Computed properties of Pt2CoNi4Al7 (Pm)

Pt2CoNi4Al7 was derived from Pt2Ni5Al7 (P2/m; itself made from NiAl by substitution) by replacing 20% of the Ni by Co in an ordered pattern.

The geometry is from r2SCAN (VASP, 450 eV cutoff) under symmetry constraints. Values from PBEsol (VASP) and the machine-learned potential SevenNet-l3i5 follow a separate relaxation.

Computing times, on virtual CPUs of a shared AMD EPYC server
Method | k-points | One run
r2SCAN (VASP) | 5×11×4 | not given
PBEsol (VASP) | 5×11×4 | not given
TPSS (VASP) | 5×11×4 | not given
SevenNet-l3i5 | n/a | under 1 s on 1 CPU
PBEsol+DMFT (w2dynamics) | 12×6×4 | 12 min on 16 CPUs
One run is the wall time to compute the 14-atom cell from scratch, at fixed geometry with those k-points, plus any analysis of its bands, orbitals and charges, which differs between methods. DMFT's k-points and times are for primitive cells, which can have fewer atoms, and one run covers its bands and all the iterations of its loop.

r2SCAN tends to overstate a metal's moments. The density of states is a broadened average over interpolated bands, and can be 20% or more from the value at the Fermi level itself. The spins were started parallel, and another order may lie lower.

The crystal is monoclinic (Pm). Its primitive cell in extended XYZ format, in Å:
14
Lattice="6.5058 0 0.0197 0 2.9609 0 -1.2735 0 9.0671" pbc="T T T"
Al 2.66 1.48 7.885
Al 2.573 1.48 1.195
Al 1.212 1.48 3.818
Al -0.089 1.48 6.525
Al 5.222 1.48 9.08
Al 5.319 1.48 2.573
Al 4.032 1.48 5.271
Co 4.545 0 7.195
Ni 4.56 0 0.691
Ni 0.652 0 8.391
Ni 0.68 0 1.892
Ni -0.623 0 4.555
Pt 3.288 0 3.216
Pt 1.958 0 5.855

Property | r2SCAN | PBEsol | SevenNet-l3i5
Formation energy (eV/atom) | −0.762 | −0.742 | −0.750
Spin moment per atom (μB) | 0.08 | 0.03 | n/a
Volume per atom (Å³) | 12.48 | 12.43 | 12.83
Bulk modulus (GPa) | n/a | n/a | 161
Density of states within 0.4 eV of E_F (states/eV per atom) | 0.39 | 0.45 | n/a

It has no band gap in r2SCAN. The force field EAM has no result, as it relaxes the crystal to another structure. Dynamical mean-field theory (PBEsol+DMFT in w2dynamics; U = 7.3 eV and J = 0.88 eV on Co d; U = 8.5 eV and J = 0.93 eV on Ni d) describes the paramagnet at 600 K. Such results depend on U and J. The paramagnet is a Fermi liquid. It has a mass enhancement of 1.3 and no large unscreened d moment.

At 0 K, SevenNet-l3i5 finds a vibration that is very soft or unstable. Its r2SCAN energy of mixing from Pt2Ni5Al7 and Pt2Co5Al7 in the P2/m structure is +4 meV/atom.